Crystal record: Hf3ZrSe8 (P-4m2)

This crystal was modelled from Hf3ZrO8 (P-4m2; itself made from HfO2 by substitution) by replacing O by Se.

Structure relaxed by PBEsol in the program Quantum ESPRESSO. Also run on that structure: the hybrid HSE06@PBE (GPAW) and LAK (VASP). Relaxed separately: the machine-learned potential MACE-MPA-0.

Computing times, on virtual CPUs of a shared server
Method | k-points | One run
PBEsol (Quantum ESPRESSO) | 6×6×2 | 4.2 min on 8 CPUs
LAK (VASP) | 6×6×2 | not given
HSE06@PBE (GPAW) | 4×4×1 | not given
MACE-MPA-0 | n/a | under 1 s on 1 CPU
One run is the wall time to compute the 12-atom cell from scratch, at fixed geometry with those k-points, plus any analysis of its bands, orbitals and charges, which differs between methods.

A machine-learned potential finds that this structure, once disturbed, distorts and gains at least 210 meV per atom.

The crystal is tetragonal (P-4m2). Its primitive cell in POSCAR format:
Hf3ZrSe8
1.0
4.5698 0 0
0 4.5698 0
0 0 13.2748
Se Zr Hf
8 1 3
Direct
0 0.5 0.1023
0.5 0 0.1476
0.5 0 0.8977
0 0.5 0.8524
0 0.5 0.6031
0.5 0 0.6477
0.5 0 0.3969
0 0.5 0.3523
0.5 0.5 0.5
0.5 0.5 0
0 0 0.7499
0 0 0.2501

Hf has 8 Se at 2.66 to 3.01 Å; Zr has 8 Se at 2.66 to 3.01 Å.

Property | Method and value
Band gap (eV) | PBEsol gives 0.10, HSE06@PBE gives 0.90, LAK gives 0.67
Formation energy (eV/atom) | PBEsol gives −1.068, MACE-MPA-0 gives −1.013
Volume per atom (Å³) | PBEsol gives 23.10, MACE-MPA-0 gives 24.11
Harmonic-mean electron mass (m_e) | LAK gives 0.470

The PBEsol gap is so narrow that the bands may be crossed or inverted.

At 0 K, MACE-MPA-0 finds it unstable, with imaginary vibration at the zone centre (down to 38i cm⁻¹).